Relaxed structures: BeO

In BeO, every Be atom was replaced by Mg or Cd. Each began in the structure of BeO, and the atoms and the lattice relaxed within its symmetry.

BeO (P63/m), relaxed in LDA (Quantum ESPRESSO):
{"group": "P6_3/m", "cell": {"a": 6.34, "c": 2.726}, "sites": [["Be", "6h", 0.0668, 0.4059, 0.25], ["O", "6h", 0.0908, 0.6863, 0.25]]}

MgO (P63/m), relaxed in LDA (Quantum ESPRESSO):
{"group": "P6_3/m", "cell": {"a": 7.57, "c": 3.345}, "sites": [["Mg", "6h", 0.0738, 0.4055, 0.25], ["O", "6h", 0.0794, 0.6746, 0.25]]}

CdO (P63/m), relaxed in LDA (Quantum ESPRESSO):
{"group": "P6_3/m", "cell": {"a": 8.484, "c": 3.636}, "sites": [["Cd", "6h", 0.0878, 0.4078, 0.25], ["O", "6h", 0.0731, 0.6654, 0.25]]}
